Relaxed structures: BaAgInP2

One point defect at a time was put into BaAgInP2: P vacancy (3-fold site); In vacancy; Ba vacancy. The perfect cell has 30 atoms. Its lattice was held, and the atoms relaxed.

BaAgInP2 (C2/m), relaxed in r2SCAN:
{"group": "C2/m", "cell": {"a": 13.317, "b": 4.334, "c": 9.336, "beta": 98.99}, "sites": [["Ag", "4i", 0.1624, 0, 0.5636], ["Ba", "4i", 0.164, 0, 0.1831], ["In", "4i", 0.0563, 0.5, 0.6898], ["P", "4i", 0.1253, 0, 0.8338], ["P", "4i", 0.13, 0.5, 0.4187]]}

BaAgInP2 (C2/m), relaxed in PBEsol:
{"group": "C2/m", "cell": {"a": 13.08, "b": 4.293, "c": 9.215, "beta": 99.21}, "sites": [["Ag", "4i", 0.1605, 0, 0.5681], ["Ba", "4i", 0.1653, 0, 0.1869], ["In", "4i", 0.0541, 0.5, 0.6945], ["P", "4i", 0.1263, 0, 0.8386], ["P", "4i", 0.1339, 0.5, 0.4227]]}

A neutral P vacancy (3-fold site) in BaAgInP2 (C2/m), 30-atom cell, relaxed in r2SCAN:
29
Lattice="6.6587 6.5004 0.01 -6.6587 6.5004 -0.01 -1.4719 0 9.2192" pbc="T T T"
P -1.931 4.333 1.522
P 4.806 6.5 1.489
P -1.931 8.668 1.522
Ba 1.938 4.33 1.68
Ba -4.811 6.5 1.667
Ba 1.938 8.671 1.68
In -1.201 6.5 2.797
In -1.199 2.158 2.893
In -1.199 10.842 2.893
P 1.144 2.133 3.851
P 1.086 6.5 3.885
P 1.144 10.868 3.851
Ag -2.8 4.377 4.003
Ag 3.816 6.5 4.009
Ag -2.8 8.624 4.003
Ag 1.275 4.279 5.186
Ag 1.275 8.722 5.186
P -2.535 2.158 5.322
Ag -5.386 6.5 5.272
P -2.535 10.843 5.322
P -2.688 6.5 5.414
In -0.329 6.5 6.342
In -0.186 2.027 6.49
In -0.186 10.974 6.49
Ba -3.206 4.213 7.509
Ba 3.046 6.5 7.464
Ba -3.206 8.788 7.509
P 0.394 4.35 7.655
P 0.394 8.65 7.655

A neutral P vacancy (3-fold site) in BaAgInP2 (C2/m), 30-atom cell, relaxed in PBEsol:
29
Lattice="6.5401 6.4395 -0.0058 -6.5401 6.4395 0.0058 -1.4674 0 9.0975" pbc="T T T"
P 4.71 6.44 1.415
P -1.915 4.297 1.469
P -1.915 8.582 1.469
Ba 1.902 4.288 1.684
Ba -4.712 6.44 1.68
Ba 1.902 8.591 1.684
In -1.154 6.44 2.742
In -1.158 2.143 2.812
In -1.158 10.736 2.812
P 1.15 2.119 3.841
P 1.15 10.76 3.841
Ag -2.739 4.331 3.923
P 1.109 6.44 3.868
Ag 3.773 6.44 3.896
Ag -2.739 8.548 3.923
P -2.55 2.137 5.225
Ag 1.217 4.248 5.157
Ag -5.298 6.44 5.224
Ag 1.217 8.631 5.157
P -2.55 10.742 5.225
P -2.68 6.44 5.314
In -0.357 6.44 6.317
In -0.23 1.984 6.436
In -0.23 10.895 6.436
Ba 2.979 6.44 7.326
Ba -3.184 4.168 7.386
Ba -3.184 8.711 7.386
P 0.372 4.284 7.591
P 0.372 8.595 7.591

A neutral In vacancy in BaAgInP2 (C2/m), 30-atom cell, spin-polarized, relaxed in r2SCAN:
29
Lattice="6.6587 6.5004 0.01 -6.6587 6.5004 -0.01 -1.4719 0 9.2192" pbc="T T T"
P -1.93 4.06 1.479
P -1.93 8.941 1.479
Ba 1.665 4.284 1.646
Ba 1.665 8.717 1.646
P 4.285 6.5 1.675
Ba -3.976 6.5 1.9
In -1.249 1.995 2.8
In -1.249 11.005 2.8
P 1.04 2.098 3.916
P 0.88 6.5 3.875
P 1.04 10.903 3.916
Ag -2.372 4.336 3.979
Ag -2.372 8.665 3.979
Ag 3.465 6.5 4.15
Ag 1.464 4.342 5.149
Ag 1.464 8.659 5.149
P -2.62 6.5 5.174
Ag -5.184 6.5 5.281
P -2.601 2.177 5.356
P -2.601 10.824 5.356
In -0.322 6.5 6.252
In -0.255 2.131 6.37
In -0.255 10.869 6.37
Ba -3.362 4.341 7.541
Ba -3.362 8.66 7.541
P 0.392 4.354 7.625
P 0.392 8.647 7.625
Ba 3.185 6.5 7.67
P -6.197 6.5 7.768

A neutral In vacancy in BaAgInP2 (C2/m), 30-atom cell, spin-polarized, relaxed in PBEsol (doubtful):
29
Lattice="6.5401 6.4395 -0.0058 -6.5401 6.4395 0.0058 -1.4674 0 9.0975" pbc="T T T"
P -1.889 4.048 1.441
P -1.889 8.831 1.441
P 4.17 6.44 1.61
Ba 1.644 4.24 1.656
Ba 1.644 8.639 1.656
Ba -3.917 6.44 1.878
In -1.203 1.972 2.733
In -1.203 10.907 2.733
P 0.838 6.44 3.809
P 1.072 2.089 3.879
Ag -2.369 4.273 3.901
Ag -2.369 8.606 3.901
P 1.072 10.79 3.879
Ag 3.404 6.44 4.051
Ag 1.39 4.323 5.116
P -2.601 6.44 5.052
Ag 1.39 8.556 5.116
Ag -5.124 6.44 5.25
P -2.598 2.158 5.261
P -2.598 10.721 5.261
In -0.348 6.44 6.208
In -0.275 2.11 6.317
In -0.275 10.769 6.317
Ba -3.306 4.306 7.422
Ba -3.306 8.573 7.422
Ba 3.106 6.44 7.528
P 0.387 4.312 7.563
P 0.387 8.567 7.563
P -6.079 6.44 7.713

A neutral Ba vacancy in BaAgInP2 (C2/m), 30-atom cell, relaxed in r2SCAN:
29
Lattice="6.6587 6.5004 0.01 -6.6587 6.5004 -0.01 -1.4719 0 9.2192" pbc="T T T"
P -1.817 4.214 1.54
P -1.817 8.787 1.54
Ba 1.848 4.189 1.634
P 4.455 6.5 1.645
Ba 1.848 8.812 1.634
In -1.363 6.5 2.737
In -1.188 2.059 2.857
In -1.188 10.942 2.857
P 0.966 6.5 3.858
P 1.094 2.137 3.96
Ag -2.919 4.338 3.963
Ag -2.919 8.663 3.963
P 1.094 10.864 3.96
Ag 3.558 6.5 4.115
Ag 1.473 4.365 5.167
Ag -5.12 6.5 5.192
Ag 1.473 8.636 5.167
P -2.543 2.182 5.335
P -2.529 6.5 5.293
P -2.543 10.819 5.335
In -0.205 2.134 6.348
In -0.212 6.5 6.337
In -0.205 10.867 6.348
P 0.523 4.342 7.646
Ba -3.422 4.358 7.561
Ba -3.422 8.643 7.561
P 0.523 8.659 7.646
P -6.182 6.5 7.716
Ba 3.41 6.5 7.662

A neutral Ba vacancy in BaAgInP2 (C2/m), 30-atom cell, relaxed in PBEsol:
29
Lattice="6.5401 6.4395 -0.0058 -6.5401 6.4395 0.0058 -1.4674 0 9.0975" pbc="T T T"
P -1.79 4.159 1.475
P 4.359 6.44 1.546
P -1.79 8.72 1.475
Ba 1.818 4.165 1.649
Ba 1.818 8.714 1.649
In -1.318 6.44 2.649
In -1.126 2.019 2.783
In -1.126 10.86 2.783
P 0.969 6.44 3.827
P 1.126 2.104 3.925
Ag -2.802 4.284 3.868
Ag -2.802 8.595 3.868
P 1.126 10.775 3.925
Ag 3.545 6.44 3.992
Ag 1.371 4.312 5.142
Ag 1.371 8.567 5.142
P -2.553 2.156 5.24
Ag -5.126 6.44 5.237
P -2.556 6.44 5.187
P -2.553 10.723 5.24
In -0.249 2.112 6.315
In -0.269 6.44 6.278
In -0.249 10.767 6.315
Ba -3.347 4.311 7.426
Ba -3.347 8.568 7.426
Ba 3.285 6.44 7.502
P 0.486 4.304 7.592
P 0.486 8.575 7.592
P -6.104 6.44 7.714
